Crystal record: Mn4FeNi3 (Pmmm)

The starting structure is that of NiMn (P4/mmm), with 1/4 of the Ni replaced by Fe in one ordered arrangement.

VASP relaxed the cell in PBEsol, with PBE PAW potentials (Mn_pv, Fe, Ni), a 500 eV cutoff, Gaussian smearing of 0.1 eV. That geometry also served for r2SCAN (VASP). A copy was also relaxed with the machine-learned potential SevenNet-0.

Computing times, on virtual CPUs of a shared AMD EPYC server
Method | k-points | One run
PBEsol (VASP) | 9×12×5 | not given
r2SCAN (VASP) | 9×12×5 | not given
SevenNet-0 | n/a | under 1 s on 1 CPU
PBEsol+DMFT (w2dynamics) | 12×10×4 | 21 min on 16 CPUs
One run is the wall time to compute the 8-atom cell from scratch, at fixed geometry with those k-points, plus any analysis of its bands, orbitals and charges, which differs between methods. DMFT's k-points and times are for primitive cells, which can have fewer atoms, and one run covers its bands and all the iterations of its loop.

The formation energy's elemental references include antiferromagnetic fcc Mn. Bulk Mn4FeNi3 was computed with parallel spins. At its relaxed geometry under PBEsol, one antiparallel start ends about 65 meV per magnetic atom higher, and no other order was tried.

data_Mn4FeNi3
_symmetry_space_group_name_H-M 'Pmmm'
_symmetry_Int_Tables_number 47
_cell_length_a 2.909
_cell_length_b 3.986
_cell_length_c 7.97
_cell_angle_alpha 90
_cell_angle_beta 90
_cell_angle_gamma 90
loop_
_atom_site_label
_atom_site_fract_x
_atom_site_fract_y
_atom_site_fract_z
Mn1 0 0 0.2554
Mn2 0 0.5 0.5
Mn3 0 0.5 0
Fe1 0.5 0 0.5
Ni1 0.5 0.5 0.2496
Ni2 0.5 0 0

Property | Method and value
Formation energy (eV/atom) | PBEsol gives 0.082, SevenNet-0 gives −0.024
Spin moment per atom (μB) | PBEsol gives 2.05, r2SCAN gives 2.22
Volume per atom (Å³) | PBEsol gives 11.55, SevenNet-0 gives 12.16
Bulk modulus (GPa) | SevenNet-0 gives 140

It has no band gap in PBEsol, and the states at the Fermi level are mainly Mn d and Ni d. The force field MEAM has no result, as it relaxes the parent to another structure. Dynamical mean-field theory (PBEsol+DMFT in w2dynamics; U = 6.6 eV and J = 0.82 eV on Fe d; U = 6 eV and J = 0.76 eV on Mn d; U = 8.5 eV and J = 0.93 eV on Ni d) describes the paramagnet at 600 K. Such results depend on U and J. The paramagnet is a bad metal, in which d electrons of Mn scatter too strongly to form quasiparticles, so it has no mass enhancement. It has unscreened d moments of up to 3.5 μB.

At 0 K, SevenNet-0 finds no imaginary vibration in a supercell of 64 atoms. In PBEsol it is unstable against its elements.